Relaxed structures: Pt2Ni2GeSi3

Biaxial strain was applied to Pt2Ni2GeSi3 in the (100) plane. Positive strain is tensile. Indices refer to the conventional cell of the ordered crystal (Pm). The atoms and the rest of the lattice relaxed, so that the only stress is the imposed one.

Pt2Ni2GeSi3 (Pm), -2% biaxial strain in the (100) plane, relaxed in PBE (VASP):
{"group": "Pm", "cell": {"a": 5.567, "b": 3.432, "c": 5.824, "beta": 90.14}, "sites": [["Ge", "1a", 0.6764, 0, 0.9391], ["Ni", "1a", 0.0091, 0, 0.2028], ["Ni", "1a", 0.4983, 0, 0.3047], ["Pt", "1b", 0.0085, 0.5, 0.8151], ["Pt", "1b", 0.4964, 0.5, 0.6681], ["Si", "1a", 0.1786, 0, 0.5624], ["Si", "1b", 0.312, 0.5, 0.1065], ["Si", "1b", 0.8206, 0.5, 0.4013]]}

Pt2Ni2GeSi3 (Pm), -1% biaxial strain in the (100) plane, relaxed in PBE (VASP):
{"group": "Pm", "cell": {"a": 5.502, "b": 3.467, "c": 5.883, "beta": 90.26}, "sites": [["Ge", "1a", 0.675, 0, 0.9383], ["Ni", "1a", 0.0087, 0, 0.2039], ["Ni", "1a", 0.4988, 0, 0.3041], ["Pt", "1b", 0.009, 0.5, 0.8138], ["Pt", "1b", 0.4983, 0.5, 0.6679], ["Si", "1a", 0.179, 0, 0.5632], ["Si", "1b", 0.31, 0.5, 0.1087], ["Si", "1b", 0.8211, 0.5, 0.4]]}

Pt2Ni2GeSi3 (Pm), +1% biaxial strain in the (100) plane, relaxed in PBE (VASP):
{"group": "Pm", "cell": {"a": 5.404, "b": 3.537, "c": 6.002, "beta": 90.5}, "sites": [["Ge", "1a", 0.6745, 0, 0.9365], ["Ni", "1a", 0.0077, 0, 0.2076], ["Ni", "1a", 0.4997, 0, 0.302], ["Pt", "1b", 0.0107, 0.5, 0.8111], ["Pt", "1b", 0.5013, 0.5, 0.6673], ["Si", "1a", 0.1813, 0, 0.565], ["Si", "1b", 0.3045, 0.5, 0.113], ["Si", "1b", 0.8203, 0.5, 0.3976]]}

Pt2Ni2GeSi3 (Pm), +2% biaxial strain in the (100) plane, relaxed in PBE (VASP):
{"group": "Pm", "cell": {"a": 5.358, "b": 3.572, "c": 6.062, "beta": 90.64}, "sites": [["Ge", "1a", 0.6747, 0, 0.9354], ["Ni", "1a", 0.0072, 0, 0.21], ["Ni", "1a", 0.5002, 0, 0.3005], ["Pt", "1b", 0.0117, 0.5, 0.8095], ["Pt", "1b", 0.5028, 0.5, 0.6669], ["Si", "1a", 0.183, 0, 0.5659], ["Si", "1b", 0.3009, 0.5, 0.1155], ["Si", "1b", 0.8195, 0.5, 0.3962]]}

Pt2Ni2GeSi3 (Pm), +2% biaxial strain in the (100) plane, other dimensions held, relaxed in PBE (VASP):
{"group": "Pm", "cell": {"a": 5.451, "b": 3.572, "c": 6.062, "beta": 90.38}, "sites": [["Ge", "1a", 0.6766, 0, 0.9354], ["Ni", "1a", 0.0062, 0, 0.2106], ["Ni", "1a", 0.4973, 0, 0.2997], ["Pt", "1b", 0.0127, 0.5, 0.8096], ["Pt", "1b", 0.503, 0.5, 0.6672], ["Si", "1a", 0.184, 0, 0.5661], ["Si", "1b", 0.3013, 0.5, 0.1129], ["Si", "1b", 0.819, 0.5, 0.3984]]}
